Relaxed structures: SrHBr

In SrHBr, a fraction x of the Br atoms was replaced by Cl. Every composition used one cell of 12 atoms with 4 of these sites, and the atoms and the lattice relaxed.

SrHBr (P4/nmm), relaxed in PBE (VASP):
{"group": "P4/nmm", "origin": 2, "cell": {"a": 4.238, "c": 7.442}, "sites": [["Br", "2c", 0.25, 0.25, 0.6551], ["H", "2a", 0.25, 0.75, 0], ["Sr", "2c", 0.25, 0.25, 0.184]]}

SrHBr (P4/nmm), relaxed in PBEsol+D3 (GPAW):
{"group": "P4/nmm", "origin": 2, "cell": {"a": 4.151, "c": 7.069}, "sites": [["Br", "2c", 0.25, 0.25, 0.652], ["H", "2a", 0.25, 0.75, 0], ["Sr", "2c", 0.25, 0.25, 0.1897]]}

SrHBr (P4/nmm), relaxed in WC (SIESTA):
{"group": "P4/nmm", "origin": 2, "cell": {"a": 4.194, "c": 7.166}, "sites": [["Br", "2c", 0.25, 0.25, 0.6512], ["H", "2a", 0.25, 0.75, 0], ["Sr", "2c", 0.25, 0.25, 0.1876]]}

Sr2H2BrCl (P4mm), relaxed in PBE (VASP):
{"group": "P4mm", "cell": {"a": 4.166, "c": 7.351}, "sites": [["Br", "1b", 0.5, 0.5, 0.354], ["Cl", "1a", 0, 0, 0.6659], ["H", "2c", 0, 0.5, 0.9978], ["Sr", "1a", 0, 0, 0.1818], ["Sr", "1b", 0.5, 0.5, 0.8027]]}

Sr2H2BrCl (P4mm), relaxed in PBEsol+D3 (GPAW):
{"group": "P4mm", "cell": {"a": 4.077, "c": 6.993}, "sites": [["Br", "1b", 0.5, 0.5, 0.3539], ["Cl", "1a", 0, 0, 0.6573], ["H", "2c", 0, 0.5, 0.9986], ["Sr", "1a", 0, 0, 0.1914], ["Sr", "1b", 0.5, 0.5, 0.8003]]}

Sr2H2BrCl (P4mm), relaxed in WC (SIESTA):
{"group": "P4mm", "cell": {"a": 4.127, "c": 7.068}, "sites": [["Br", "1b", 0.5, 0.5, 0.3542], ["Cl", "1a", 0, 0, 0.6572], ["H", "2c", 0, 0.5, 0.9985], ["Sr", "1a", 0, 0, 0.1894], ["Sr", "1b", 0.5, 0.5, 0.8021]]}

SrHCl (P4/nmm), relaxed in PBE (VASP):
{"group": "P4/nmm", "origin": 2, "cell": {"a": 4.128, "c": 7.029}, "sites": [["Cl", "2c", 0.25, 0.25, 0.65], ["H", "2a", 0.25, 0.75, 0], ["Sr", "2c", 0.25, 0.25, 0.2008]]}

SrHCl (P4/nmm), relaxed in PBEsol+D3 (GPAW):
{"group": "P4/nmm", "origin": 2, "cell": {"a": 4.016, "c": 6.822}, "sites": [["Cl", "2c", 0.25, 0.25, 0.6492], ["H", "2a", 0.25, 0.75, 0], ["Sr", "2c", 0.25, 0.25, 0.2039]]}

SrHCl (P4/nmm), relaxed in WC (SIESTA):
{"group": "P4/nmm", "origin": 2, "cell": {"a": 4.07, "c": 6.879}, "sites": [["Cl", "2c", 0.25, 0.25, 0.6493], ["H", "2a", 0.25, 0.75, 0], ["Sr", "2c", 0.25, 0.25, 0.2023]]}
